Relaxed structures: ZrTaSn2Se8

Sheets with different numbers of layers were taken from layered ZrTaSn2Se8, stacked as in the bulk. Each sheet stands free in vacuum, and its atoms and in-plane lattice relaxed.

ZrTaSn2Se8 (P2/m), relaxed in rVV10:
{"group": "P2/m", "cell": {"a": 9.172, "b": 3.787, "c": 9.228, "beta": 96.96}, "sites": [["Se", "2m", 0.029, 0, 0.7213], ["Se", "2m", 0.4757, 0, 0.7951], ["Se", "2n", 0.2014, 0.5, 0.0526], ["Se", "2n", 0.2862, 0.5, 0.4497], ["Sn", "2n", 0.2573, 0.5, 0.7478], ["Ta", "1a", 0, 0, 0], ["Zr", "1g", 0.5, 0, 0.5]]}

A sheet of ZrTaSn2Se8 (P2/m), 1 layer, relaxed in r2SCAN+D3(BJ):
12
Lattice="3.7259 0 0 0 13.4208 0 0 0 16.3028" pbc="T T F"
Se 0 4.518 6.519
Se 1.863 1.018 6.624
Se 1.863 7.834 6.572
Se 0 11.319 6.668
Sn 1.863 3.406 8.1
Ta 0 0 8.151
Zr 0 6.71 8.151
Sn 1.863 10.014 8.203
Se 0 2.102 9.635
Se 1.863 5.586 9.73
Se 1.863 12.402 9.679
Se 0 8.903 9.784

A sheet of ZrTaSn2Se8 (P2/m), 1 layer, relaxed in rVV10:
12
Lattice="3.7862 0 0 0 13.676 0 0 0 16.3028" pbc="T T F"
Se 0 4.636 6.489
Se 1.893 7.951 6.539
Se 1.893 1.021 6.6
Se 0 11.566 6.624
Sn 1.893 3.486 8.115
Ta 0 0 8.151
Zr 0 6.838 8.151
Sn 1.893 10.19 8.188
Se 0 2.11 9.679
Se 1.893 12.655 9.703
Se 1.893 5.725 9.764
Se 0 9.04 9.814

A sheet of ZrTaSn2Se8 (P2/m), 2 layers, relaxed in r2SCAN+D3(BJ):
24
Lattice="3.7284 0 0 0 13.4103 0 0 0 22.4011" pbc="T T F"
Se 0 4.509 6.372
Se 1.864 7.896 6.378
Se 0 11.442 6.694
Se 1.864 0.946 6.763
Zr 0 6.722 7.941
Sn 1.864 3.415 7.966
Sn 1.864 10.022 8.038
Ta 0 0.066 8.43
Se 1.864 5.661 9.547
Se 0 8.899 9.607
Se 0 2.205 9.677
Se 1.864 12.326 9.791
Se 1.864 7.828 12.61
Se 0 4.538 12.724
Se 0 11.254 12.794
Se 1.864 1.082 12.854
Ta 0 6.677 13.971
Sn 1.864 3.328 14.435
Sn 1.864 10.132 14.364
Zr 0 0.021 14.46
Se 1.864 5.797 15.638
Se 0 8.711 15.708
Se 0 2.234 16.029
Se 1.864 12.257 16.023

A sheet of ZrTaSn2Se8 (P2/m), 2 layers, relaxed in rVV10:
24
Lattice="3.8 0 0 0 13.6382 0 0 0 22.4011" pbc="T T F"
Se 1.9 8.041 6.25
Se 0 4.588 6.256
Se 0 11.732 6.713
Se 1.9 0.893 6.853
Zr 0 6.818 7.794
Sn 1.9 3.484 7.924
Sn 1.9 10.176 7.986
Ta 0 0.073 8.611
Se 1.9 5.819 9.473
Se 0 8.987 9.564
Se 0 2.232 9.795
Se 1.9 12.51 9.924
Se 1.9 7.986 12.477
Se 0 4.626 12.606
Se 0 11.509 12.837
Se 1.9 1.039 12.928
Ta 0 6.785 13.79
Sn 1.9 10.319 14.415
Sn 1.9 3.373 14.477
Zr 0 0.039 14.607
Se 1.9 5.965 15.548
Se 0 8.764 15.688
Se 0 2.269 16.145
Se 1.9 12.455 16.151
